Relaxed structures: RbMgCrBr6

Films of RbMgCrBr6 with (11-20) faces were cut to different thicknesses. Each has the bulk's composition, and bare surfaces. The in-plane lattice was held at the bulk's, and all atoms relaxed.

The (11-20) surface of RbMgCrBr6 (P312), 6.6 Å film, spin-polarized, relaxed in HSE06:
18
Lattice="7.7944 0 0 0 11.6833 0 0 0 18.9252" pbc="T T F"
Br 1.784 3.183 6.191
Br 2.366 8.036 7.259
Br 1.573 11.381 7.686
Mg 2.995 1.949 7.897
Br 4.95 0.232 7.991
Cr 3.473 9.9 8.239
Br 4.849 3.981 8.338
Rb 0.42 5.388 8.28
Br 5.571 8.526 8.649
Br 2.223 2.684 10.276
Br 2.945 9.823 10.587
Rb 7.375 11.23 10.645
Cr 4.322 4.059 10.686
Br 2.845 6.074 10.934
Mg 4.799 7.79 11.028
Br 6.222 5.539 11.239
Br 5.429 2.194 11.666
Br 6.01 9.025 12.734

The (11-20) surface of RbMgCrBr6 (P312), 6.6 Å film, spin-polarized, relaxed in PBEsol:
18
Lattice="7.7003 0 0 0 11.5073 0 0 0 18.9252" pbc="T T F"
Br 1.716 3.15 6.214
Br 2.33 7.876 7.384
Br 1.56 11.193 7.685
Mg 2.957 1.932 7.916
Br 4.917 0.233 7.997
Br 4.73 3.996 8.327
Cr 3.45 9.751 8.266
Rb 0.413 5.256 8.373
Br 5.539 8.398 8.639
Br 2.161 2.644 10.286
Br 2.97 9.749 10.598
Rb 7.287 11.009 10.552
Cr 4.25 3.998 10.659
Br 2.784 5.986 10.928
Mg 4.744 7.686 11.009
Br 6.14 5.439 11.241
Br 5.371 2.122 11.542
Br 5.984 8.903 12.711

The (11-20) surface of RbMgCrBr6 (P312), 6.6 Å film, spin-polarized, relaxed in r2SCAN:
18
Lattice="7.7584 0 0 0 11.6304 0 0 0 18.9252" pbc="T T F"
Br 1.755 3.182 6.188
Br 2.378 7.959 7.307
Br 1.565 11.315 7.662
Mg 2.971 1.944 7.89
Br 4.947 0.246 7.985
Cr 3.477 9.852 8.248
Br 4.8 4.001 8.327
Rb 0.4 5.358 8.33
Br 5.596 8.481 8.664
Br 2.163 2.666 10.261
Br 2.959 9.816 10.599
Rb 7.359 11.174 10.595
Cr 4.282 4.036 10.677
Br 2.811 6.061 10.94
Mg 4.787 7.759 11.035
Br 6.194 5.5 11.263
Br 5.381 2.144 11.618
Br 6.004 8.997 12.738

The (11-20) surface of RbMgCrBr6 (P312), 10.0 Å film, spin-polarized, relaxed in HSE06:
27
Lattice="7.7944 0 0 0 11.6833 0 0 0 22.2474" pbc="T T F"
Br 2.577 3.446 6.141
Br 2.654 8.145 6.516
Br 2.077 11.527 7.045
Rb 0.397 5.631 7.441
Mg 3.489 1.959 7.862
Cr 3.599 9.817 7.936
Br 5.23 0.02 8.343
Br 5.303 8.196 8.85
Br 5.166 3.81 8.948
Br 2.299 9.525 9.955
Br 2.315 2.24 10.154
Br 2.354 5.771 10.336
Rb 0 0.021 11.124
Cr 3.897 3.948 11.124
Mg 3.897 7.739 11.124
Br 5.441 5.771 11.912
Br 5.479 2.24 12.093
Br 5.495 9.525 12.292
Br 2.629 3.81 13.3
Br 2.492 8.196 13.398
Br 2.565 0.02 13.904
Cr 4.196 9.817 14.311
Mg 4.306 1.959 14.385
Rb 7.398 5.631 14.806
Br 5.717 11.527 15.202
Br 5.141 8.145 15.732
Br 5.218 3.446 16.106

The (11-20) surface of RbMgCrBr6 (P312), 10.0 Å film, spin-polarized, relaxed in PBEsol:
27
Lattice="7.7003 0 0 0 11.5073 0 0 0 22.2474" pbc="T T F"
Br 2.559 3.431 6.175
Br 2.649 7.988 6.61
Br 2.091 11.347 7.067
Rb 0.397 5.538 7.507
Mg 3.476 1.94 7.892
Cr 3.59 9.667 7.987
Br 5.205 0.013 8.413
Br 5.286 8.073 8.9
Br 5.127 3.774 8.981
Br 2.281 9.404 9.968
Br 2.29 2.191 10.172
Br 2.317 5.672 10.323
Rb 0 0.017 11.124
Cr 3.85 3.884 11.124
Mg 3.85 7.619 11.124
Br 5.384 5.672 11.924
Br 5.41 2.191 12.075
Br 5.419 9.404 12.28
Br 2.574 3.774 13.266
Br 2.415 8.073 13.348
Br 2.495 0.013 13.834
Cr 4.111 9.667 14.26
Mg 4.224 1.94 14.355
Rb 7.304 5.538 14.74
Br 5.61 11.347 15.18
Br 5.051 7.988 15.638
Br 5.141 3.431 16.072

The (11-20) surface of RbMgCrBr6 (P312), 10.0 Å film, spin-polarized, relaxed in r2SCAN:
27
Lattice="7.7584 0 0 0 11.6304 0 0 0 22.2474" pbc="T T F"
Br 2.56 3.482 6.19
Br 2.638 8.066 6.57
Br 2.086 11.476 7.038
Rb 0.295 5.619 7.486
Mg 3.491 1.955 7.867
Cr 3.599 9.762 7.952
Br 5.236 0.019 8.369
Br 5.319 8.138 8.869
Br 5.183 3.797 8.959
Br 2.305 9.508 9.976
Br 2.308 2.207 10.151
Br 2.343 5.746 10.295
Rb 0 0.019 11.124
Cr 3.879 3.927 11.124
Mg 3.879 7.695 11.124
Br 5.415 5.746 11.953
Br 5.45 2.207 12.096
Br 5.453 9.508 12.271
Br 2.576 3.797 13.288
Br 2.439 8.138 13.378
Br 2.523 0.019 13.879
Cr 4.159 9.762 14.296
Mg 4.268 1.955 14.38
Rb 7.464 5.619 14.761
Br 5.672 11.476 15.21
Br 5.12 8.066 15.678
Br 5.198 3.482 16.058

The (11-20) surface of RbMgCrBr6 (P312), 13.3 Å film, spin-polarized, relaxed in HSE06:
36
Lattice="7.7944 0 0 0 11.6833 0 0 0 25.5696" pbc="T T F"
Br 2.883 8.614 6.08
Br 2.516 3.603 6.325
Rb 0.667 6.18 7.385
Br 1.652 11.673 7.43
Br 5.069 11.668 7.412
Mg 3.441 2.012 7.92
Cr 3.336 9.952 7.977
Br 5.14 8.438 8.861
Br 5.432 3.458 9.046
Br 1.803 8.966 9.632
Br 2.562 5.482 10.191
Rb 7.314 11.665 10.281
Br 2.607 1.944 10.364
Mg 3.814 7.626 11.075
Cr 4.128 3.792 11.186
Br 5.554 5.762 11.84
Br 4.98 9.702 12.232
Br 5.609 2.14 12.383
Br 2.186 7.981 13.186
Br 2.815 3.86 13.338
Br 2.241 11.604 13.73
Cr 3.666 9.634 14.384
Mg 3.981 1.784 14.494
Br 5.187 7.785 15.206
Rb 0.481 5.824 15.289
Br 5.233 11.324 15.379
Br 5.992 3.124 15.938
Br 2.362 9.299 16.523
Br 2.655 2.596 16.709
Cr 4.458 4.11 17.593
Mg 4.354 7.853 17.65
Br 6.143 5.831 18.139
Rb 7.127 0.338 18.185
Br 2.725 5.826 18.157
Br 5.279 9.445 19.245
Br 4.911 2.772 19.489

The (11-20) surface of RbMgCrBr6 (P312), 13.3 Å film, spin-polarized, relaxed in PBEsol:
36
Lattice="7.7003 0 0 0 11.5073 0 0 0 25.5696" pbc="T T F"
Br 2.888 8.498 6.16
Br 2.539 3.596 6.36
Rb 0.747 6.127 7.443
Br 5.023 11.485 7.401
Br 1.621 0.006 7.483
Mg 3.419 1.995 7.973
Cr 3.308 9.827 8.038
Br 5.114 8.36 8.919
Br 5.424 3.366 9.11
Br 1.78 8.828 9.658
Br 2.554 5.357 10.181
Rb 7.153 11.497 10.23
Br 2.612 1.852 10.414
Mg 3.772 7.503 11.091
Cr 4.103 3.706 11.207
Br 5.507 5.658 11.857
Br 4.923 9.565 12.256
Br 5.577 2.093 12.409
Br 2.123 7.847 13.16
Br 2.777 3.811 13.314
Br 2.193 11.412 13.713
Cr 3.598 9.46 14.362
Mg 3.928 1.749 14.479
Br 5.088 7.606 15.155
Rb 0.547 5.743 15.34
Br 5.147 11.111 15.389
Br 5.921 3.075 15.912
Br 2.276 9.12 16.46
Br 2.586 2.607 16.651
Cr 4.393 4.074 17.532
Mg 4.281 7.749 17.597
Rb 6.954 0.373 18.126
Br 6.079 5.76 18.087
Br 2.678 5.731 18.169
Br 5.162 9.35 19.209
Br 4.812 2.744 19.41

The (11-20) surface of RbMgCrBr6 (P312), 13.3 Å film, spin-polarized, relaxed in r2SCAN:
36
Lattice="7.7584 0 0 0 11.6304 0 0 0 25.5696" pbc="T T F"
Br 2.881 8.551 6.096
Br 2.517 3.633 6.371
Br 1.64 -0.001 7.418
Rb 0.613 6.184 7.441
Br 5.071 11.62 7.412
Mg 3.437 2.006 7.934
Cr 3.332 9.908 7.977
Br 5.153 8.393 8.869
Br 5.455 3.425 9.063
Br 1.798 8.94 9.649
Br 2.567 5.447 10.167
Rb 7.276 11.616 10.265
Br 2.609 1.898 10.377
Mg 3.809 7.588 11.074
Cr 4.129 3.764 11.196
Br 5.559 5.739 11.86
Br 4.963 9.673 12.228
Br 5.603 2.105 12.405
Br 2.156 7.92 13.164
Br 2.795 3.858 13.342
Br 2.2 11.554 13.71
Cr 3.63 9.579 14.373
Mg 3.949 1.773 14.496
Br 5.149 7.713 15.192
Rb 0.483 5.801 15.305
Br 5.191 11.262 15.402
Br 5.96 3.125 15.92
Br 2.303 9.24 16.507
Br 2.605 2.578 16.7
Cr 4.427 4.092 17.592
Mg 4.322 7.821 17.636
Rb 7.146 0.369 18.129
Br 2.687 5.804 18.158
Br 6.119 5.814 18.152
Br 5.241 9.448 19.199
Br 4.878 2.736 19.474
